Relaxed structures: Hf2N2S

In Hf2N2S, every S atom was replaced by Se or Te. Each began in the structure of Hf2N2S, and the atoms and the lattice relaxed within its symmetry.

Hf2N2S (Immm), relaxed in PBEsol (Quantum ESPRESSO):
{"group": "Immm", "cell": {"a": 3.492, "b": 4.123, "c": 11.374}, "sites": [["Hf", "4i", 0, 0, 0.1739], ["N", "4j", 0, 0.5, 0.2208], ["S", "2b", 0, 0.5, 0.5]]}

Hf2N2Se (Immm), held on the lattice of Hf2N2S, relaxed in PBEsol (Quantum ESPRESSO):
{"group": "Immm", "cell": {"a": 3.492, "b": 4.123, "c": 11.375}, "sites": [["Hf", "4i", 0, 0, 0.1776], ["N", "4j", 0, 0.5, 0.2191], ["Se", "2b", 0, 0.5, 0.5]]}
